Computed properties of MgCuAsCl (I-4m2)

MgCuAsCl was built from MgCuNCl (I-4m2; itself made from Mg2NF by substitution) by replacing N by As.

Method
Structure relaxed by PBE in the program GPAW. Relaxed separately: the machine-learned potential PET-MAD-S 1.6.

Computing times, on virtual CPUs of a shared server
Method | k-points | One run
PBE (GPAW) | 8×8×8 | 3.8 min on 8 CPUs
r2SCAN (VASP) | 8×8×8 | not given
PET-MAD-S 1.6 | n/a | under 1 s on 1 CPU
One run is the wall time to compute the 8-atom cell from scratch, at fixed geometry with those k-points, plus any analysis of its bands, orbitals and charges, which differs between methods.

A machine-learned potential finds that this structure, once disturbed, distorts and gains at least 129 meV per atom. The density of states is a broadened average over interpolated bands, and can be 20% or more from the value at the Fermi level itself.

Structure
The crystal is tetragonal (I-4m2). Its primitive cell in POSCAR format:
MgCuAsCl
1.0
-5.0471 0 0
0 5.0471 0
2.5236 -2.5236 -6.3983
As Mg Cl Cu
2 2 2 2
Direct
0 0 0
0.75 0.25 0.5
0.7913 0.7913 0.5827
0.2087 0.2087 0.4173
0.5 0.5 0
0.25 0.75 0.5
0.5499 0.0499 0.0998
0.9501 0.4501 0.9002

Stability
At 0 K, PET-MAD-S 1.6 finds a vibration that is very soft or unstable.

Properties
Method | Formation energy (eV/atom) | Volume per atom (Å³) | Density of states at E_F (states/eV per atom)
PBE | −0.464 | 20.37 | 0.43
PET-MAD-S 1.6 | −0.572 | 19.38 | n/a

It has no band gap in PBE, and the states at the Fermi level are mainly Cu d and As p. Local-orbital PBEsol in the program SIESTA has no result, as it relaxes the crystal to another structure.